Relaxed structures: LiCdC12

In LiCdC12, one Cd atom in 4 was replaced by In, Hg or Pb. All runs used one cell of 56 atoms, in which the atoms and the lattice relaxed.

In substituting for Cd in LiCdC12 (P6/mmm), 1 in 4, relaxed in PBEsol (VASP):
{"group": "P6/mmm", "cell": {"a": 8.574, "c": 10.159}, "sites": [["C", "12n", 0, 0.1669, 0.184], ["C", "12n", 0, 0.3335, 0.1823], ["C", "24r", 0.1667, 0.5001, 0.1818], ["Cd", "3g", 0, 0.5, 0.5], ["In", "1b", 0, 0, 0.5], ["Li", "1a", 0, 0, 0], ["Li", "3f", 0, 0.5, 0]]}

Hg substituting for Cd in LiCdC12 (P6/mmm), 1 in 4, relaxed in PBEsol (VASP):
{"group": "P6/mmm", "cell": {"a": 8.569, "c": 10.63}, "sites": [["C", "12n", 0, 0.1666, 0.1758], ["C", "12n", 0, "1/3", 0.1761], ["C", "24r", 0.1667, 0.5, 0.1761], ["Cd", "3g", 0, 0.5, 0.5], ["Hg", "1b", 0, 0, 0.5], ["Li", "1a", 0, 0, 0], ["Li", "3f", 0, 0.5, 0]]}

Pb substituting for Cd in LiCdC12 (P6/mmm), 1 in 4, relaxed in PBEsol (VASP) (doubtful):
{"group": "P6/mmm", "cell": {"a": 8.565, "c": 10.283}, "sites": [["C", "12n", 0, 0.1669, 0.1839], ["C", "12n", 0, 0.3334, 0.1811], ["C", "24r", 0.1667, 0.5001, 0.1809], ["Cd", "3g", 0, 0.5, 0.5], ["Li", "1a", 0, 0, 0], ["Li", "3f", 0, 0.5, 0], ["Pb", "1b", 0, 0, 0.5]]}
